Relaxed structures: FeCoNi2

In FeCoNi2, every Fe atom was replaced by Mn or Ru. Each began in the structure of FeCoNi2, and the atoms and the lattice relaxed within its symmetry.

RuCoNi2 (R3m), held on the lattice of FeCoNi2, spin-polarized, relaxed in PBEsol (VASP):
{"group": "R3m", "cell": {"a": 3.938, "c": 19.248}, "sites": [["Co", "3a", 0, 0, 0.5008], ["Co", "3a", 0, 0, 0.8778], ["Ni", "3a", 0, 0, 0.0001], ["Ni", "3a", 0, 0, 0.1217], ["Ni", "3a", 0, 0, 0.2412], ["Ni", "3a", 0, 0, 0.7582], ["Ru", "3a", 0, 0, 0.3725], ["Ru", "3a", 0, 0, 0.6278]]}
